Relaxed structures: FeCo3Al2

Superlattices of FeCo3Al2 and NiCo3Al2 were built with (100) interfaces. Each has n planes of Fe and then n of Ni, and n was varied. Each stands free: its atoms and lattice relaxed, so the two kinds of layer share one in-plane lattice. The two pure crystals are given unstrained, in the same structure.

FeNiCo6Al4 (Pmmm), 2 + 2 superlattice, spin-polarized, relaxed in PBEsol (VASP):
{"group": "Pmmm", "cell": {"a": 2.834, "b": 8.369, "c": 11.224}, "sites": [["Al", "4u", 0, 0.3283, 0.1239], ["Al", "4u", 0, 0.3316, 0.375], ["Co", "1f", 0.5, 0.5, 0], ["Co", "1h", 0.5, 0.5, 0.5], ["Co", "2o", 0.5, 0.1564, 0], ["Co", "2p", 0.5, 0.159, 0.5], ["Co", "2t", 0.5, 0.5, 0.2489], ["Co", "4v", 0.5, 0.1628, 0.2506], ["Fe", "2q", 0, 0, 0.3714], ["Ni", "2q", 0, 0, 0.1274]]}
